Relaxed structures: HfTiN2

In HfTiN2, every Ti atom was replaced by Cr or Zr. Each began in the structure of HfTiN2, and the atoms and the lattice relaxed within its symmetry.

HfCrN2 (P4/mmm), spin-polarized, relaxed in PBE (VASP):
{"group": "P4/mmm", "cell": {"a": 3.118, "c": 4.37}, "sites": [["Cr", "1a", 0, 0, 0], ["Hf", "1d", 0.5, 0.5, 0.5], ["N", "1b", 0, 0, 0.5], ["N", "1c", 0.5, 0.5, 0]]}
